Relaxed structures: FeNiAl2

In FeNiAl2, every Fe atom was replaced by Mn, Co or Ru. Each began in the structure of FeNiAl2, and the atoms and the lattice relaxed within its symmetry.

FeNiAl2 (P4/mmm), relaxed in optB86b-vdW (VASP):
{"group": "P4/mmm", "cell": {"a": 2.885, "c": 5.634}, "sites": [["Al", "2g", 0, 0, 0.2595], ["Fe", "1d", 0.5, 0.5, 0.5], ["Ni", "1c", 0.5, 0.5, 0]]}

FeNiAl2 (P4/mmm), relaxed in GAM (VASP):
{"group": "P4/mmm", "cell": {"a": 2.887, "c": 5.671}, "sites": [["Al", "2g", 0, 0, 0.2599], ["Fe", "1d", 0.5, 0.5, 0.5], ["Ni", "1c", 0.5, 0.5, 0]]}

FeNiAl2 (P4/mmm), relaxed in r2SCAN+rVV10 (our DFT code):
{"group": "P4/mmm", "cell": {"a": 2.868, "c": 5.593}, "sites": [["Al", "2g", 0, 0, 0.2605], ["Fe", "1d", 0.5, 0.5, 0.5], ["Ni", "1c", 0.5, 0.5, 0]]}

FeNiAl2 (P4/mmm), relaxed in HSE12 (our DFT code):
{"group": "P4/mmm", "cell": {"a": 2.862, "c": 5.583}, "sites": [["Al", "2g", 0, 0, 0.2647], ["Fe", "1d", 0.5, 0.5, 0.5], ["Ni", "1c", 0.5, 0.5, 0]]}

MnNiAl2 (P4/mmm), spin-polarized, relaxed in r2SCAN (our DFT code):
{"group": "P4/mmm", "cell": {"a": 2.788, "c": 6.529}, "sites": [["Al", "2g", 0, 0, 0.2299], ["Mn", "1d", 0.5, 0.5, 0.5], ["Ni", "1c", 0.5, 0.5, 0]]}

MnNiAl2 (P4/mmm), spin-polarized, relaxed in GAM (VASP):
{"group": "P4/mmm", "cell": {"a": 2.858, "c": 6.425}, "sites": [["Al", "2g", 0, 0, 0.2285], ["Mn", "1d", 0.5, 0.5, 0.5], ["Ni", "1c", 0.5, 0.5, 0]]}

MnNiAl2 (P4/mmm), spin-polarized, relaxed in r2SCAN+rVV10 (our DFT code):
{"group": "P4/mmm", "cell": {"a": 2.781, "c": 6.508}, "sites": [["Al", "2g", 0, 0, 0.2304], ["Mn", "1d", 0.5, 0.5, 0.5], ["Ni", "1c", 0.5, 0.5, 0]]}

MnNiAl2 (P4/mmm), spin-polarized, relaxed in HSE12 (our DFT code) (doubtful):
{"group": "P4/mmm", "cell": {"a": 2.855, "c": 6.76}, "sites": [["Al", "2g", 0, 0, 0.2104], ["Mn", "1d", 0.5, 0.5, 0.5], ["Ni", "1c", 0.5, 0.5, 0]]}

MnNiAl2 (P4/mmm), spin-polarized, relaxed in HSE06 (our DFT code) (doubtful):
{"group": "P4/mmm", "cell": {"a": 2.85, "c": 6.742}, "sites": [["Al", "2g", 0, 0, 0.2131], ["Mn", "1d", 0.5, 0.5, 0.5], ["Ni", "1c", 0.5, 0.5, 0]]}

CoNiAl2 (P4/mmm), relaxed in GAM (VASP):
{"group": "P4/mmm", "cell": {"a": 2.854, "c": 5.795}, "sites": [["Al", "2g", 0, 0, 0.2543], ["Co", "1d", 0.5, 0.5, 0.5], ["Ni", "1c", 0.5, 0.5, 0]]}

CoNiAl2 (P4/mmm), relaxed in r2SCAN+rVV10 (our DFT code):
{"group": "P4/mmm", "cell": {"a": 2.823, "c": 5.741}, "sites": [["Al", "2g", 0, 0, 0.2529], ["Co", "1d", 0.5, 0.5, 0.5], ["Ni", "1c", 0.5, 0.5, 0]]}

CoNiAl2 (P4/mmm), relaxed in HSE12 (our DFT code):
{"group": "P4/mmm", "cell": {"a": 2.786, "c": 5.865}, "sites": [["Al", "2g", 0, 0, 0.2555], ["Co", "1d", 0.5, 0.5, 0.5], ["Ni", "1c", 0.5, 0.5, 0]]}

RuNiAl2 (P4/mmm), relaxed in optB86b-vdW (VASP):
{"group": "P4/mmm", "cell": {"a": 2.99, "c": 5.694}, "sites": [["Al", "2g", 0, 0, 0.2492], ["Ni", "1c", 0.5, 0.5, 0], ["Ru", "1d", 0.5, 0.5, 0.5]]}

RuNiAl2 (P4/mmm), relaxed in GAM (VASP):
{"group": "P4/mmm", "cell": {"a": 2.993, "c": 5.729}, "sites": [["Al", "2g", 0, 0, 0.2493], ["Ni", "1c", 0.5, 0.5, 0], ["Ru", "1d", 0.5, 0.5, 0.5]]}

RuNiAl2 (P4/mmm), relaxed in r2SCAN+rVV10 (our DFT code):
{"group": "P4/mmm", "cell": {"a": 2.972, "c": 5.663}, "sites": [["Al", "2g", 0, 0, 0.2496], ["Ni", "1c", 0.5, 0.5, 0], ["Ru", "1d", 0.5, 0.5, 0.5]]}

RuNiAl2 (P4/mmm), relaxed in HSE12 (our DFT code):
{"group": "P4/mmm", "cell": {"a": 2.972, "c": 5.654}, "sites": [["Al", "2g", 0, 0, 0.2542], ["Ni", "1c", 0.5, 0.5, 0], ["Ru", "1d", 0.5, 0.5, 0.5]]}
